Relaxed structures: SrRu2O6

The amount of C in SrRu2O6 was varied, by putting it in place of one O atom in cells of 27 and 9 atoms. In each cell the atoms and the lattice relaxed.

C substituting for O in SrRu2O6 (P-31m), 5.56% C, spin-polarized, relaxed in PBEsol (doubtful):
27
Lattice="5.2925 0 5.1395 -2.5614 4.5733 5.053 -2.5614 -4.5733 5.053" pbc="T T T"
O -1.586 -2.82 3.56
O 3.169 0 3.606
O -1.586 2.82 3.56
Sr 0.12 0 5.02
Sr 5.086 0 5.024
O 1.747 -2.793 6.593
O -0.919 -1.673 6.586
O -3.165 0 6.591
O -0.919 1.673 6.586
O 1.747 2.793 6.593
O 2.074 0 6.689
Ru 0.07 -3.059 7.493
Ru 0.07 3.059 7.493
Ru -2.543 -1.511 7.596
Ru -2.543 1.511 7.596
Ru 2.688 -1.522 7.687
Ru 2.688 1.522 7.687
O -1.543 -2.794 8.588
O -1.543 2.794 8.588
O -1.979 0 8.654
O 3.3 0 8.704
O 1.175 -1.841 8.777
O 1.175 1.841 8.777
Sr 0.148 0 10.103
O 1.773 -2.823 11.749
C -2.979 0 11.683
O 1.773 2.823 11.749

C substituting for O in SrRu2O6 (P-31m), 16.7% C, spin-polarized, relaxed in r2SCAN:
9
Lattice="0.2721 0 5.162 5.2516 0 0.2824 -2.6258 4.6412 -0.1412" pbc="T T T"
O -0.801 1.718 1.515
O 1.825 2.923 1.656
C 2.281 0 1.791
Ru 0.111 3.116 2.512
Ru 2.737 1.525 2.653
O 1.221 1.873 3.751
O 3.228 0 3.856
O 3.846 2.768 3.892
Sr 5.293 0 5.173

C substituting for O in SrRu2O6 (P-31m), 16.7% C, spin-polarized, relaxed in PBEsol:
9
Lattice="0.3063 0 5.1216 5.2362 0 0.3158 -2.6181 4.6367 -0.1579" pbc="T T T"
O -0.771 1.724 1.495
O 1.847 2.913 1.653
C 2.307 0 1.78
Ru 0.133 3.112 2.495
Ru 2.751 1.525 2.653
O 1.225 1.865 3.733
O 3.241 0 3.846
O 3.843 2.772 3.891
Sr 5.282 0 5.166
